Relaxed structures: SnSi3O8

In SnSi3O8, every Sn atom was replaced by Ti, Ge or Zr. Each began in the structure of SnSi3O8, and the atoms and the lattice relaxed within its symmetry.

TiSi3O8 (Cmmm), held on the lattice of SnSi3O8, relaxed in PBEsol (VASP):
{"group": "Cmmm", "cell": {"a": 6.039, "b": 6.222, "c": 5.673}, "sites": [["O", "4i", 0, 0.1934, 0], ["O", "4j", 0, 0.1814, 0.5], ["O", "8o", 0.1993, 0.5, 0.2325], ["Si", "2b", 0, 0.5, 0], ["Si", "4k", 0, 0, 0.2438], ["Ti", "2c", 0, 0.5, 0.5]]}
